Relaxed structures: Ru2PtCoAl4

In Ru2PtCoAl4, a fraction x of the Co atoms was replaced by Ni. Every composition used one cell of 16 atoms with 2 of these sites, and the atoms and the lattice relaxed.

Ru2PtCoAl4 (P4/mmm), relaxed in PBEsol (VASP):
{"group": "P4/mmm", "cell": {"a": 4.206, "c": 5.873}, "sites": [["Al", "4i", 0, 0.5, 0.2426], ["Co", "1d", 0.5, 0.5, 0.5], ["Pt", "1b", 0, 0, 0.5], ["Ru", "1a", 0, 0, 0], ["Ru", "1c", 0.5, 0.5, 0]]}

Ru2PtNiAl4 (P4/mmm), relaxed in PBEsol (VASP):
{"group": "P4/mmm", "cell": {"a": 4.25, "c": 5.807}, "sites": [["Al", "4i", 0, 0.5, 0.2409], ["Ni", "1d", 0.5, 0.5, 0.5], ["Pt", "1b", 0, 0, 0.5], ["Ru", "1a", 0, 0, 0], ["Ru", "1c", 0.5, 0.5, 0]]}
